Monoclinic VWNbS6 from first principles

This crystal was derived from VMoNbS6 (Cm; itself made from MoS2 by substitution) by replacing Mo by W.

Method
We optimised the atoms and lattice with plane-wave rev-vdW-DF2 in VASP, keeping the symmetry.

Computing times, on virtual CPUs of a shared Intel Xeon server
Method | k-points | One run
rev-vdW-DF2 (VASP) | 9×5×9 | not given
r2SCAN+D3(BJ) (VASP) | 9×5×9 | not given
HSE06+D3(BJ) (VASP) | 5×3×5 | not given
PBEsol+DMFT (w2dynamics) | 12×6×12 | 27 min on 8 CPUs
One run is the wall time to compute the 9-atom cell from scratch, at fixed geometry with those k-points, plus any analysis of its bands, orbitals and charges, which differs between methods. DMFT's k-points and times are for primitive cells, which can have fewer atoms, and one run covers its bands and all the iterations of its loop.

The formation energy's elemental references include the S8 molecule. The density of states is a broadened average over interpolated bands, and can be 20% or more from the value at the Fermi level itself.

Structure
data_VWNbS6
_symmetry_space_group_name_H-M 'Cm'
_symmetry_Int_Tables_number 8
_cell_length_a 16.711
_cell_length_b 3.219
_cell_length_c 6.27
_cell_angle_alpha 90
_cell_angle_beta 107.43
_cell_angle_gamma 90
loop_
_atom_site_label
_atom_site_fract_x
_atom_site_fract_y
_atom_site_fract_z
S1 0.1953 0 0.734
S2 0.255 0 0.2656
S3 0.8616 0 0.7417
S4 0.9197 0 0.2604
S5 0.524 0 0.754
S6 0.5795 0 0.2472
V1 0.9941 0 0.0017
Nb1 0.6692 0 0.0005
W1 0.3356 0 0.0009

Properties
Method | Formation energy (eV/atom) | Volume per atom (Å³) | Density of states at E_F (states/eV per atom)
rev-vdW-DF2 | −1.070 | 17.88 | 0.45

It has no band gap in rev-vdW-DF2, and the states at the Fermi level are mainly V d, Nb d and S p. Dynamical mean-field theory (PBEsol+DMFT in w2dynamics; U = 3 eV and J = 0.48 eV on Nb d; U = 4.9 eV and J = 0.64 eV on V d; a static U of 3 eV on S p) describes the paramagnet at 600 K. Such results depend on U and J, and some true Mott insulators stay metals. The paramagnet is a Fermi liquid. It has a mass enhancement of 1.3 and no large unscreened d moment.